Magnetic moments of Mn2CoSn3O9 (C2/c)

The starting structure is that of MnPbO3 (C2/c), with the Mn on one of its sites replaced by Co, and Pb replaced by Sn.

VASP relaxed the atoms and the lattice in PBE+U, with PBE PAW potentials (O, Mn_pv, Co, Sn_d), a 520 eV cutoff, Gaussian smearing of 0.05 eV, U = 3.9 eV on Mn d, U = 3.32 eV on Co d and 5×5×2 k-points along the computed cell's own vectors. r2SCAN was run once at that geometry, with no U, from the same starting spins. The spins are collinear and spin–orbit coupling is left out, so no moment has an orbital part. An atom's moment is the part within a sphere round it, so the atoms' moments needn't add up to the cell's. In a test, such moments on V to Ni lay typically 0.2 to 0.4 μB from measured ordered moments. In a test, a search of spin orders like the one below ended with antiparallel spins for three in four known antiferromagnets, and with parallel ones for seven in eight ferromagnets.

Computing times, on virtual CPUs of a shared server
Method | k-points | Work | Runs | Total CPU time
PBE+U (VASP) | 5×5×2 | 1 cell of 30 atoms, relaxed | 6 | 13 h
r2SCAN (VASP) | 5×5×2 | 1 cell of 30 atoms, fixed geometry | 1 | 3.7 h
A total includes any relaxation, mostly from another method's geometry, and further runs for band edges, spin states, other properties or references, whose cells and meshes can differ.

A machine-learned potential finds that the relaxed structure, once disturbed, distorts and gains about 19 meV per atom or more. The atoms moved far, or the cell changed much in shape, as it relaxed. So its bonds may not be those of the starting structure. The PBE+U formation energy is against the pure elements, each relaxed by the same method but with no U on Mn or Co. It includes the fitted corrections of Wang et al. (2021) that the Materials Project uses: −0.687 eV for each O, −1.668 eV for each Mn and −1.638 eV for each Co. In a test on known compounds, such values lay typically 0.05 eV per atom from measured enthalpies, and over 0.18 in one case of ten. It doesn't show whether the crystal is stable against other compounds.

The crystal is monoclinic (C2/c). Its 30-atom cell in fractional coordinates:
a, b, c = 6.135, 6.135, 13.205 Å; α, β, γ = 93.49°, 93.49°, 125.69°
O 0.5344 0.4656 0.75
O 0.4656 0.5344 0.25
O 0.5817 0.9541 0.6922
O 0.0459 0.4183 0.8078
O 0.4183 0.0459 0.3078
O 0.9541 0.5817 0.1922
O 0.6965 0.9414 0.8982
O 0.0586 0.3035 0.6018
O 0.3035 0.0586 0.1018
O 0.9414 0.6965 0.3982
O 0.2116 0.0915 0.8694
O 0.9085 0.7884 0.6306
O 0.7884 0.9085 0.1306
O 0.0915 0.2116 0.3694
O 0.7292 0.5374 0.9687
O 0.4626 0.2708 0.5313
O 0.2708 0.4626 0.0313
O 0.5374 0.7292 0.4687
Mn 0.3708 0.7812 0.1442
Mn 0.2188 0.6292 0.3558
Mn 0.6292 0.2188 0.8558
Mn 0.7812 0.3708 0.6442
Co 0 0 0
Co 0 0 0.5
Sn 0.9542 0.0458 0.75
Sn 0.0458 0.9542 0.25
Sn 0.4098 0.5384 0.889
Sn 0.4616 0.5901 0.611
Sn 0.5901 0.4616 0.111
Sn 0.5384 0.4098 0.389

Spin moments in μB, in the same order of atoms:
PBE+U: 0.00 0.00 −0.01 0.01 −0.01 0.01 −0.02 0.02 −0.02 0.02 −0.02 0.02 −0.02 0.02 0.00 0.00 0.00 0.00 4.60 −4.60 4.60 −4.60 −2.71 2.71 0.00 0.00 0.01 −0.01 0.01 −0.01
r2SCAN: 0.00 0.00 −0.01 0.01 −0.01 0.01 −0.01 0.01 −0.01 0.01 −0.02 0.02 −0.02 0.02 0.00 0.00 0.00 0.00 4.51 −4.51 4.51 −4.51 −2.66 2.66 0.00 0.00 0.01 −0.01 0.01 −0.01

Property | Method and value
Net spin moment of the 30-atom cell | PBE+U gives 0.00 μB, r2SCAN gives 0.00 μB
Formation energy | PBE+U gives −1.834 eV/atom
Volume | PBE+U gives 13.33 Å³ per atom

In PBE+U the state given has antiparallel spins that cancel, and a gap at the computed k-points. Its spins started with sizes of 5 μB on Mn and 4 μB on Co. The crystal was first relaxed from a start with parallel spins, and two other patterns of signs were then tried at that geometry. The lower lay 30 meV per atom of Co or Mn below the first state, so it was relaxed in its turn and is the one given. The first had parallel spins, with a net moment of 26.00 μB for this cell. An order that wasn't tried may lie lower. The relaxation kept the symmetry of the atoms and their starting spins. Any distortions of under 0.02 Å were then averaged out.